Relaxed structures: NiGaO3

The outermost plane of Ga on both faces of a (001) film of NiGaO3 was replaced by Al, Sc or In. The film has 20 atoms in its cell. They relaxed, at the in-plane lattice that an earlier step gave it.

A (001) film of NiGaO3, about 9 Å thick ({0001} on the underlying hexagonal axes), spin-polarized, relaxed in PBEsol:
20
Lattice="4.9449 -0.0635 0 -2.4179 4.3123 0 0 0 21.1213" pbc="T T F"
O 0.864 -0.008 7.216
O 3.32 1.117 7.216
O 0.649 2.741 7.216
Ga 2.453 2.7 7.188
Ni -0.001 4.158 8.218
Ni -0.037 1.305 8.37
O 1.684 1.153 9.408
O -0.766 2.87 9.408
O 1.498 4.139 9.408
Ga 2.454 2.7 10.28
Ga -0.001 4.158 10.841
O 3.187 1.393 11.714
O 0.955 2.719 11.714
O -1.725 4.051 11.713
Ni -0.037 1.305 12.751
Ni 2.454 2.7 12.903
O 1.551 1.429 13.905
O -0.938 2.617 13.905
O 1.804 4.117 13.905
Ga 0 4.158 13.933

A (001) film of NiGaO3, about 9 Å thick ({0001} on the underlying hexagonal axes), spin-polarized, relaxed in r2SCAN:
20
Lattice="4.9449 -0.0635 0 -2.4179 4.3123 0 0 0 21.1213" pbc="T T F"
Ga 2.453 2.7 7.148
O 3.287 1.113 7.199
O 0.663 2.772 7.199
O -1.533 4.278 7.199
Ni -0.001 4.158 8.213
Ni -0.037 1.305 8.37
O 1.711 1.147 9.412
O -0.775 2.896 9.412
O 1.48 4.12 9.412
Ga 2.454 2.7 10.283
Ga -0.001 4.158 10.839
O 3.16 1.398 11.71
O 0.973 2.739 11.71
O -1.717 4.026 11.709
Ni -0.037 1.305 12.751
Ni 2.453 2.7 12.908
O 1.584 1.433 13.922
O -0.959 2.644 13.922
O 1.79 4.086 13.922
Ga 0 4.158 13.974

A (001) film of NiGaO3, about 9 Å thick ({0001} on the underlying hexagonal axes), with Al for the outermost Ga, spin-polarized, relaxed in PBEsol:
20
Lattice="4.9449 -0.0635 0 -2.4179 4.3123 0 0 0 19.7454" pbc="T T F"
O 3.28 1.168 6.54
O 0.713 2.75 6.54
O -1.578 4.244 6.541
Al 2.453 2.699 6.677
Ni -0.001 4.158 7.508
Ni -0.037 1.305 7.639
O 1.697 1.18 8.7
O -0.796 2.868 8.7
O 1.515 4.115 8.7
Ga 2.454 2.7 9.65
Ga -0.001 4.158 10.095
O 3.174 1.366 11.046
O 0.938 2.743 11.046
O -1.696 4.054 11.045
Ni -0.037 1.305 12.106
Ni 2.454 2.7 12.237
Al 0 4.159 13.068
O 1.591 1.377 13.205
O -0.913 2.678 13.205
O 1.74 4.108 13.205

A (001) film of NiGaO3, about 9 Å thick ({0001} on the underlying hexagonal axes), with Al for the outermost Ga, spin-polarized, relaxed in r2SCAN:
20
Lattice="4.9449 -0.0635 0 -2.4179 4.3123 0 0 0 19.7454" pbc="T T F"
O 3.243 1.167 6.53
Al 2.453 2.7 6.517
O 0.731 2.783 6.53
O -1.558 4.213 6.53
Ni -0.001 4.158 7.522
Ni -0.037 1.305 7.654
O 1.707 1.148 8.722
O -0.773 2.893 8.722
O 1.482 4.123 8.722
Ga 2.454 2.7 9.606
Ga -0.001 4.158 10.14
O 3.164 1.398 11.024
O 0.971 2.736 11.024
O -1.719 4.029 11.023
Ni -0.037 1.305 12.092
Ni 2.454 2.7 12.223
O 1.628 1.379 13.216
O -0.934 2.709 13.215
O 1.722 4.075 13.216
Al 0 4.158 13.228

A (001) film of NiGaO3, about 9 Å thick ({0001} on the underlying hexagonal axes), with Sc for the outermost Ga, spin-polarized, relaxed in PBEsol:
20
Lattice="4.9449 -0.0635 0 -2.4179 4.3123 0 0 0 19.7454" pbc="T T F"
O 0.921 0.109 6.457
O 3.393 1.01 6.457
O 0.52 2.731 6.457
Sc 2.453 2.7 6.878
Ni -0.001 4.158 7.422
Ni -0.037 1.305 7.6
O 1.753 1.268 8.656
O -0.9 2.873 8.657
O 1.563 4.022 8.656
Ga 2.454 2.7 9.794
Ga -0.001 4.158 9.952
O 3.118 1.278 11.089
O 0.89 2.836 11.089
O -1.592 4.049 11.089
Ni -0.037 1.305 12.146
Ni 2.454 2.7 12.324
Sc 0 4.158 12.867
O 1.478 1.535 13.289
O -0.995 2.501 13.289
O 1.933 4.127 13.289

A (001) film of NiGaO3, about 9 Å thick ({0001} on the underlying hexagonal axes), with Sc for the outermost Ga, spin-polarized, relaxed in r2SCAN:
20
Lattice="4.9449 -0.0635 0 -2.4179 4.3123 0 0 0 19.7454" pbc="T T F"
O 0.948 0.095 6.45
O 3.368 0.993 6.45
O 0.518 2.762 6.45
Sc 2.453 2.7 6.814
Ni -0.001 4.158 7.43
Ni -0.037 1.305 7.635
O 1.78 1.251 8.663
O -0.899 2.905 8.664
O 1.534 4.008 8.663
Ga 2.454 2.7 9.767
Ga -0.001 4.158 9.978
O 3.091 1.295 11.082
O 0.918 2.851 11.082
O -1.593 4.017 11.082
Ni -0.037 1.305 12.11
Ni 2.454 2.7 12.316
Sc 0 4.158 12.932
O 1.503 1.553 13.295
O -1.023 2.514 13.295
O 1.935 4.096 13.295

A (001) film of NiGaO3, about 9 Å thick ({0001} on the underlying hexagonal axes), with In for the outermost Ga, spin-polarized, relaxed in PBEsol:
20
Lattice="4.9449 -0.0635 0 -2.4179 4.3123 0 0 0 19.7454" pbc="T T F"
In 2.453 2.7 6.272
O 0.953 0.166 6.479
O 3.427 0.954 6.478
O 0.454 2.73 6.478
Ni -0.001 4.158 7.518
Ni -0.037 1.305 7.696
O 1.706 1.179 8.706
O -0.799 2.877 8.707
O 1.509 4.108 8.706
Ga 2.454 2.7 9.612
Ga -0.001 4.158 10.134
O 3.164 1.367 11.039
O 0.944 2.751 11.039
O -1.692 4.045 11.039
Ni -0.037 1.305 12.05
Ni 2.454 2.7 12.228
O 1.444 1.592 13.267
O -1.027 2.443 13.267
O 1.999 4.128 13.267
In 0 4.158 13.473

A (001) film of NiGaO3, about 9 Å thick ({0001} on the underlying hexagonal axes), with In for the outermost Ga, spin-polarized, relaxed in r2SCAN:
20
Lattice="4.9449 -0.0635 0 -2.4179 4.3123 0 0 0 19.7454" pbc="T T F"
In 2.453 2.7 6.303
O 0.971 0.148 6.458
O 3.402 0.947 6.458
O 0.461 2.755 6.457
Ni -0.001 4.158 7.502
Ni -0.037 1.305 7.714
O 1.744 1.179 8.704
O -0.819 2.909 8.704
O 1.49 4.074 8.704
Ga 2.454 2.7 9.629
Ga -0.001 4.158 10.117
O 3.126 1.367 11.042
O 0.962 2.784 11.042
O -1.673 4.012 11.042
Ni -0.037 1.305 12.031
Ni 2.454 2.7 12.244
O 1.469 1.599 13.288
O -1.045 2.461 13.288
O 1.992 4.103 13.288
In 0 4.158 13.442
